Crystal record: Ba2AgAl2O6 (C2/m)

This crystal was built from Ba2AgB2O6 (C2/m) by replacing B by Al.

Method
Structure relaxed by r2SCAN in the program VASP. Relaxed separately: PBEsol (VASP) and the machine-learned potential SevenNet-l3i5.

Computing times, on virtual CPUs of a shared Intel Xeon server
Method | k-points | One run
r2SCAN (VASP) | 7×7×5 | 2.8 min on 8 CPUs
PBEsol (VASP) | 7×7×5 | 2.5 min on 4 CPUs
MVS (VASP) | 7×7×5 | 6.7 min on 4 CPUs
LAK (VASP) | 7×7×5 | 7 min on 4 CPUs
SevenNet-l3i5 | n/a | under 1 s on 1 CPU
One run is the wall time to compute the 11-atom cell from scratch, at fixed geometry with those k-points, plus any analysis of its bands, orbitals and charges, which differs between methods.

The cell's proportions changed by 43% as it relaxed. Optical values are for the mean permittivity over polarisations, from direct transitions, broadened by 0.1 eV or more, and lack excitons, local fields and phonons. They have a k-mesh of their own (10×10×8), which can leave them a few per cent off. In tests on transparent crystals, the index at 589 nm was typically 11% too high in PBEsol and 6% too high in r2SCAN. In tests on known crystals, the index and extinction at 193 nm were typically 0.1 off, and at times 0.6. The density of states is a broadened average over interpolated bands, and can be 20% or more from the value at the Fermi level itself.

Structure
The crystal is monoclinic (C2/m). Its primitive cell in extended XYZ format, in Å:
11
Lattice="6.5433 -2.8594 0.0511 6.5433 2.8594 0.0511 -3.4003 0 4.9726" pbc="T T T"
Al 5.919 0 1.875
Al 3.767 0 3.2
O 4.189 0 1.42
O 5.497 0 3.655
O 6.921 -1.38 1.53
O 2.766 1.38 3.545
O 2.766 -1.38 3.545
O 6.921 1.38 1.53
Ag 0 0 0
Ba 0.478 0 3.637
Ba 9.208 0 1.438

Stability
At 0 K, SevenNet-l3i5 finds almost no stiffness against one strain.

Properties
Formation energy (eV/atom): r2SCAN gives −2.620, PBEsol gives −2.434, SevenNet-l3i5 gives −2.360
Volume per atom (Å³): r2SCAN gives 17.01, PBEsol gives 16.80, SevenNet-l3i5 gives 17.79
Reflectance at 589 nm (%): r2SCAN gives 10.8, PBEsol gives 12.3
Refractive index at 589 nm: r2SCAN gives 1.98, PBEsol gives 2.07
Extinction coefficient at 193 nm: r2SCAN gives 0.54, PBEsol gives 0.83
Density of states within 0.4 eV of E_F (states/eV per atom): r2SCAN gives 0.19, PBEsol gives 0.18

It has no band gap in r2SCAN, and the states at the Fermi level are mainly Ag d and O p.